Relaxed structures: Ti3W5

One point defect at a time was put into Ti3W5: Ti-on-W antisite (next to 2 Ti and 6 W); W vacancy (next to 2 Ti and 12 W); C interstitial. The perfect cell has 24 atoms. Its lattice was held, and the atoms relaxed.

A neutral Ti-on-W antisite (next to 2 Ti and 6 W) in Ti3W5 (C2/m), 24-atom cell, relaxed in r2SCAN:
24
Lattice="4.9954 4.75 -0.5671 -4.9954 4.75 0.5671 -2.9884 0 8.4865" pbc="T T T"
Ti 0.004 3.17 0.008
Ti 0.004 6.33 0.008
Ti -4.985 4.75 0.573
Ti 2.21 4.75 0.869
Ti -2.732 3.104 1.405
Ti -2.732 6.396 1.405
W -0.71 1.586 2.166
W -0.715 4.75 2.172
W -0.71 7.914 2.166
W 1.346 3.155 2.917
W 1.346 6.345 2.917
Ti -3.66 4.75 3.458
W -1.493 3.155 4.239
W -1.493 6.345 4.239
W -6.475 4.75 4.809
W 0.657 4.75 5.011
W -4.353 3.156 5.596
W -4.353 6.344 5.596
W -2.292 1.584 6.323
W -2.318 4.75 6.29
W -2.292 7.916 6.323
Ti -0.208 3.175 7.055
Ti -0.208 6.325 7.055
Ti -5.207 4.75 7.643

A neutral Ti-on-W antisite (next to 2 Ti and 6 W) in Ti3W5 (C2/m), 24-atom cell, relaxed in PBEsol:
24
Lattice="4.962 4.719 -0.5628 -4.962 4.719 0.5628 -2.9687 0 8.4196" pbc="T T T"
Ti 0.004 3.152 0.007
Ti 0.004 6.286 0.007
Ti -4.95 4.719 0.569
Ti 2.188 4.719 0.844
Ti -2.733 3.093 1.388
Ti -2.733 6.345 1.388
W -0.713 1.575 2.138
W -0.72 4.719 2.144
W -0.713 7.863 2.138
W 1.336 3.137 2.886
W 1.336 6.301 2.886
Ti -3.636 4.719 3.437
W -1.486 3.136 4.207
W -1.486 6.302 4.207
W -6.435 4.719 4.77
W 0.653 4.719 4.976
W -4.323 3.137 5.555
W -4.323 6.301 5.555
W -2.265 1.574 6.284
W -2.287 4.719 6.256
W -2.265 7.864 6.284
Ti -0.194 3.153 7.009
Ti -0.194 6.285 7.009
Ti -5.16 4.719 7.589

A neutral W vacancy (next to 2 Ti and 12 W) in Ti3W5 (C2/m), 24-atom cell, relaxed in r2SCAN:
{"group": "C2/m", "cell": {"a": 10.055, "b": 9.5, "c": 8.997, "beta": 115.88}, "sites": [["Ti", "2a", 0, 0, 0], ["Ti", "4g", 0, 0.3326, 0], ["Ti", "4i", 0.2395, 0, 0.868], ["Ti", "8j", 0.237, 0.329, 0.8612], ["W", "4h", 0, 0.3333, 0.5], ["W", "4i", 0.0076, 0.5, 0.2562], ["W", "4i", 0.2469, 0, 0.3782], ["W", "8j", 0.0094, 0.164, 0.2632], ["W", "8j", 0.2492, 0.3342, 0.3767]]}

A neutral W vacancy (next to 2 Ti and 12 W) in Ti3W5 (C2/m), 24-atom cell, relaxed in PBEsol:
{"group": "C2/m", "cell": {"a": 9.988, "b": 9.438, "c": 8.928, "beta": 115.89}, "sites": [["Ti", "2a", 0, 0, 0], ["Ti", "4g", 0, 0.3327, 0], ["Ti", "4i", 0.241, 0, 0.8678], ["Ti", "8j", 0.2392, 0.3293, 0.8632], ["W", "4h", 0, 0.3334, 0.5], ["W", "4i", 0.0064, 0.5, 0.2551], ["W", "4i", 0.2467, 0, 0.3767], ["W", "8j", 0.0071, 0.1637, 0.2614], ["W", "8j", 0.2491, 0.334, 0.3764]]}

A neutral C interstitial in Ti3W5 (C2/m), 24-atom cell, relaxed in r2SCAN:
25
Lattice="4.9954 4.75 -0.5671 -4.9954 4.75 0.5671 -2.9884 0 8.4865" pbc="T T T"
Ti -0.025 3.215 0.011
Ti -0.025 6.285 0.011
C -1.43 4.75 0.608
Ti 2.282 4.75 0.858
Ti -2.735 3.235 1.363
Ti -2.735 6.265 1.363
W -0.663 1.59 2.157
W -0.663 7.91 2.157
W -0.57 4.75 2.378
W 1.425 3.142 2.904
W 1.425 6.358 2.904
W -3.607 4.75 3.459
W -1.479 0 4.198
W -1.471 3.149 4.267
W -1.471 6.351 4.267
W 0.691 4.75 5.034
W -4.31 3.148 5.532
W -4.31 6.352 5.532
W -2.294 1.609 6.319
W -2.27 4.75 6.307
W -2.294 7.891 6.319
Ti -0.187 3.206 7.061
Ti -0.187 6.294 7.061
Ti -5.284 4.75 7.387
Ti 1.992 4.75 7.916

A neutral C interstitial in Ti3W5 (C2/m), 24-atom cell, relaxed in PBEsol:
25
Lattice="4.962 4.719 -0.5628 -4.962 4.719 0.5628 -2.9687 0 8.4196" pbc="T T T"
Ti -0.027 3.197 0.011
Ti -0.027 6.241 0.011
C -1.422 4.719 0.599
Ti 2.246 4.719 0.841
Ti -2.722 3.214 1.343
Ti -2.722 6.224 1.343
W -0.667 1.58 2.127
W -0.667 7.858 2.127
W -0.569 4.719 2.36
W 1.417 3.121 2.877
W 1.417 6.317 2.877
W -3.583 4.719 3.426
W 3.494 4.719 3.599
W -1.462 3.126 4.237
W -1.462 6.312 4.237
W 0.686 4.719 5.005
W -4.281 3.128 5.491
W -4.281 6.31 5.491
W -2.271 1.599 6.278
W -2.243 4.719 6.271
W -2.271 7.839 6.278
Ti -0.179 3.173 7.019
Ti -0.179 6.265 7.019
Ti -5.247 4.719 7.321
Ti 1.983 4.719 7.85
